Relaxed structures: Fe2Pt3Ni3

In Fe2Pt3Ni3, every Ni atom was replaced by Mn, Co or Pd. Each began in the structure of Fe2Pt3Ni3, and the atoms and the lattice relaxed within its symmetry.

Fe2Pt3Pd3 (P4mm), held on the lattice of Fe2Pt3Ni3, spin-polarized, relaxed in PBEsol (VASP):
{"group": "P4mm", "cell": {"a": 3.748, "c": 7.161}, "sites": [["Fe", "1a", 0, 0, 0.5021], ["Fe", "1a", 0, 0, 0.9976], ["Pd", "1b", 0.5, 0.5, 0.5034], ["Pd", "2c", 0, 0.5, 0.7483], ["Pt", "1b", 0.5, 0.5, 0.9968], ["Pt", "2c", 0, 0.5, 0.2518]]}
